Relaxed structures: LaCoSi

Films of LaCoSi with (100) faces were cut to different thicknesses. Each has the bulk's composition, and bare surfaces. Indices refer to the conventional cell of the ordered crystal (P4/nmm). The in-plane lattice was held at the bulk's, and all atoms relaxed.

The (100) surface of LaCoSi (P4/nmm), 4.0 Å film, relaxed in PBEsol:
6
Lattice="3.9937 0 0 0 7.1778 0 0 0 14.997" pbc="T T F"
Si 1.997 1.246 6.44
La 1.997 5.179 6.494
Co 0 0.336 6.813
Co 1.997 6.841 8.184
La 0 1.999 8.503
Si 0 5.931 8.557

The (100) surface of LaCoSi (P4/nmm), 6.0 Å film, relaxed in PBEsol:
9
Lattice="3.9937 0 0 0 7.1778 0 0 0 16.9941" pbc="T T F"
La 1.997 5.274 6.234
Si 1.997 1.054 6.508
Co 0 7.165 6.745
La 0 2.249 8.497
Si 0 5.758 8.497
Co 1.997 6.968 8.497
Co 0 7.165 10.249
Si 1.997 1.054 10.486
La 1.997 5.274 10.76

The (100) surface of LaCoSi (P4/nmm), 8.0 Å film, relaxed in PBEsol:
12
Lattice="3.9937 0 0 0 7.1778 0 0 0 18.9911" pbc="T T F"
La 1.997 5.319 6.329
Si 1.997 1.07 6.466
Co 0 0.016 6.781
La 0 2.327 8.331
Co 1.997 7.097 8.542
Si 0 5.895 8.616
Co 0 0.081 10.449
Si 1.997 1.283 10.375
La 1.997 4.85 10.661
Co 1.997 7.162 12.21
Si 0 6.107 12.525
La 0 1.859 12.662

The (100) surface of LaCoSi (P4/nmm), 10.0 Å film, relaxed in PBEsol:
15
Lattice="3.9937 0 0 0 7.1778 0 0 0 20.9882" pbc="T T F"
La 1.997 5.309 6.306
Si 1.997 1.078 6.472
Co 0 0.036 6.766
La 0 2.238 8.424
Si 0 5.898 8.568
Co 1.997 7.08 8.564
Si 1.997 1.146 10.494
La 1.997 4.765 10.494
Co 0 7.127 10.494
Si 0 5.898 12.42
Co 1.997 7.08 12.425
La 0 2.238 12.564
Co 0 0.036 14.222
Si 1.997 1.078 14.516
La 1.997 5.309 14.682
